Relaxed structures: Ti2ZnSi

Films of Ti2ZnSi with (110) faces were cut to different thicknesses. Each has the bulk's composition, and bare surfaces. Indices refer to the conventional cell of the ordered crystal (Pmmm). The in-plane lattice was held at the bulk's, and all atoms relaxed.

Ti2ZnSi (Pmmm), relaxed in PBE (GPAW):
{"group": "Pmmm", "cell": {"a": 2.788, "b": 3.862, "c": 5.547}, "sites": [["Si", "1c", 0, 0, 0.5], ["Ti", "2t", 0.5, 0.5, 0.2545], ["Zn", "1a", 0, 0, 0]]}

The (110) surface of Ti2ZnSi (Pmmm), 4.5 Å film, relaxed in PBE (GPAW):
8
Lattice="5.5471 0 0 0 4.7635 0 0 0 15.2599" pbc="T T F"
Si 2.774 3.508 6.155
Zn 0 3.508 6.308
Ti 1.497 1.127 6.691
Ti 4.051 1.127 6.691
Ti 1.497 3.509 8.569
Ti 4.051 3.509 8.569
Zn 0 1.127 8.952
Si 2.774 1.127 9.104

The (110) surface of Ti2ZnSi (Pmmm), 6.8 Å film, relaxed in PBE (GPAW):
12
Lattice="5.5471 0 0 0 4.7635 0 0 0 17.5197" pbc="T T F"
Si 2.774 3.209 6.383
Zn 0 3.161 6.454
Ti 1.446 0.819 6.561
Ti 4.101 0.819 6.561
Zn 0 1.502 8.76
Si 2.774 1.502 8.76
Ti 1.411 3.884 8.76
Ti 4.136 3.884 8.76
Ti 1.446 2.186 10.959
Ti 4.101 2.186 10.959
Zn 0 4.607 11.065
Si 2.774 4.559 11.137

The (110) surface of Ti2ZnSi (Pmmm), 9.0 Å film, relaxed in PBE (GPAW):
16
Lattice="5.5471 0 0 0 4.7635 0 0 0 19.7796" pbc="T T F"
Si 2.774 3.525 6.18
Zn 0 3.451 6.301
Ti 1.474 1.113 6.61
Ti 4.073 1.113 6.61
Ti 1.418 3.831 8.66
Ti 4.129 3.831 8.66
Zn 0 1.48 8.866
Si 2.774 1.455 8.904
Zn 0 4.657 10.914
Si 2.774 4.682 10.875
Ti 1.418 2.306 11.12
Ti 4.129 2.306 11.12
Ti 1.474 0.261 13.169
Ti 4.073 0.261 13.169
Zn 0 2.686 13.479
Si 2.774 2.612 13.6
